Relaxed structures: Pt3Te4

Films of Pt3Te4 with (10-11) faces were cut to different thicknesses. Each has the bulk's composition, and bare surfaces. The in-plane lattice was held at the bulk's, and all atoms relaxed.

The (10-11) surface of Pt3Te4 (R-3m), 3.4 Å film, relaxed in PBE (VASP):
7
Lattice="12.4126 0.0794 0 -0.6836 3.9837 0 0 0 16.0631" pbc="T T F"
Te 1.96 0.336 7.208
Te 7.317 1.256 7.23
Pt 5.516 2.997 8.032
Pt 10.698 3.886 7.984
Pt 0.334 2.108 8.079
Te 4.398 0.755 8.833
Te 9.755 1.674 8.855

The (10-11) surface of Pt3Te4 (R-3m), 10.3 Å film, relaxed in PBE (VASP):
21
Lattice="12.4126 0.0794 0 -0.6836 3.9837 0 0 0 22.9606" pbc="T T F"
Te 2.127 0.365 6.653
Te 7.193 1.234 6.856
Pt 0.69 2.169 7.844
Pt 5.552 3.003 7.917
Pt 11.235 3.978 8.621
Te 4.355 0.747 8.696
Te 10.044 1.723 9.217
Te 1.382 2.288 10.358
Te 6.524 3.17 10.425
Pt 0.315 0.054 11.208
Pt 5.502 0.944 11.48
Pt 10.69 1.834 11.753
Te 3.797 2.702 12.535
Te 8.939 3.584 12.603
Te 0.961 0.165 13.743
Te 6.65 1.141 14.265
Pt 11.499 1.973 14.34
Pt 4.769 2.869 15.043
Pt 9.631 3.703 15.116
Te 3.812 0.654 16.104
Te 8.878 1.523 16.307
